Crystal record: KAgZnS2 (P2/c)

This crystal was modelled from KAgCdS2 (P2/c) by replacing Cd by Zn.

How was it computed?
Our DFT code relaxed the cell in r2SCAN, with our DFT code's soft PAW datasets, plane waves to 500 eV, Gaussian smearing of 0.02 eV. That geometry also served for the hybrid HSE06 (Quantum ESPRESSO). A copy was also relaxed with PBEsol (our DFT code).

Computing times, on virtual CPUs of a shared AMD EPYC server
Method | k-points | One run
r2SCAN (our DFT code) | 4×5×4 | 58 s on 1 CPU
PBEsol (our DFT code) | 4×5×4 | 35 s on 1 CPU
mTASK (VASP) | 4×5×4 | not given
r2SCAN+D4+SOC (our DFT code) | 4×5×4 | 79 s on 4 CPUs
HSE06 (Quantum ESPRESSO) | 2×3×2 | not given
DD-RSH-CAM (our DFT code) | 2×3×2 | 68 s on 1 CPU
One run is the wall time to compute the 10-atom cell from scratch, at fixed geometry with those k-points, plus any analysis of its bands, orbitals and charges, which differs between methods. One run of DD-RSH-CAM (our DFT code) leaves out the run for its permittivity.

The cell's proportions changed by 48% as it relaxed. To within 0.02 Å, the relaxed crystal has the higher symmetry Cmme. In a test of crystals so near a higher symmetry, about one in twenty had stopped over 1 meV per atom short of its minimum. The formation energy's elemental references include the S8 molecule.

Where are the atoms?
Monoclinic, P2/c (No. 13), with a = 7.225 Å, b = 6.343 Å, c = 5.802 Å, β = 113.6°
S 4g (0.288, 0.197, 0.894)
K 2e (0, 0.228, 1/4)
Ag 2b (1/2, 1/2, 0)
Zn 2f (1/2, 0, 3/4)

What is known of its stability?
At 0 K, r2SCAN finds no imaginary vibration at the zone centre, though the machine-learned potential SevenNet-l3i5 finds almost no stiffness against one strain.

What does the calculation predict?
Band gap (eV): r2SCAN gives 2.15, HSE06 gives 2.69, PBEsol gives 1.68
Formation energy (eV/atom): r2SCAN gives −0.882, PBEsol gives −0.727
Volume per atom (Å³): r2SCAN gives 24.36, PBEsol gives 23.54
Mean static permittivity: r2SCAN gives 11.6, PBEsol gives 13.5
Bulk modulus (GPa): PBEsol gives 23

In r2SCAN the gap is direct; the valence edge is mainly S p and Ag d. mTASK in the program VASP disagrees on the band gap, giving 3.73 eV. The hybrid DD-RSH-CAM in our DFT code disagrees on the band gap, giving 3.50 eV.